Orthorhombic SiPI from first principles

The starting structure is that of SiS2 (Ibam), with S replaced by equal parts of P and I in one ordered arrangement.

How was it computed?
PBE+D3(BJ): plane-wave DFT (VASP), gave the structure
HSE06: hybrid DFT (PySCF), at the PBE+D3(BJ) geometry
PET-MAD-S 1.6+D3(BJ): machine-learned potential, relaxed for itself

Computing times, on virtual CPUs of a shared server
Method | k-points | One run
PBE+D3(BJ) (VASP) | 6×6×6 | not given
r2SCAN+D3(BJ) (GPAW) | 6×6×6 | 2.2 min on 6 CPUs
HSE06 (PySCF) | 4×4×4 | not given
PET-MAD-S 1.6+D3(BJ) | n/a | under 1 s on 1 CPU
One run is the wall time to compute the 6-atom cell from scratch, at fixed geometry with those k-points, plus any analysis of its bands, orbitals and charges, which differs between methods.

Spin-orbit coupling is left out of the properties listed below, though the crystal holds I. The formation energy's elemental references include the I2 molecule and orthorhombic P.

Where are the atoms?
The crystal is orthorhombic (Ima2). Its primitive cell in POSCAR format:
SiPI
1.0
-2.9485 2.5083 5.8546
2.9485 -2.5083 5.8546
2.9485 2.5083 -5.8546
Si P I
2 2 2
Direct
0.2714 0.7714 0.5
0.2714 0.2714 0
0.5946 0.1134 0.9812
0.1322 0.6134 0.0188
0.8543 0.8652 0.4891
0.3761 0.3652 0.5109

Si has 2 I at 2.69 and 2 P at 2.16 Å.

What does the calculation predict?
Band gap (eV): PBE+D3(BJ) gives 0.20, HSE06 gives 0.70
Formation energy (eV/atom): PBE+D3(BJ) gives 0.019, PET-MAD-S 1.6+D3(BJ) gives 0.023
Volume per atom (Å³): PBE+D3(BJ) gives 28.87, PET-MAD-S 1.6+D3(BJ) gives 30.38
Highest TO phonon at Γ (cm⁻¹): PBE+D3(BJ) gives 569, PET-MAD-S 1.6+D3(BJ) gives 597

What is known of its stability?
At 0 K, PBE+D3(BJ) finds almost no stiffness against one strain.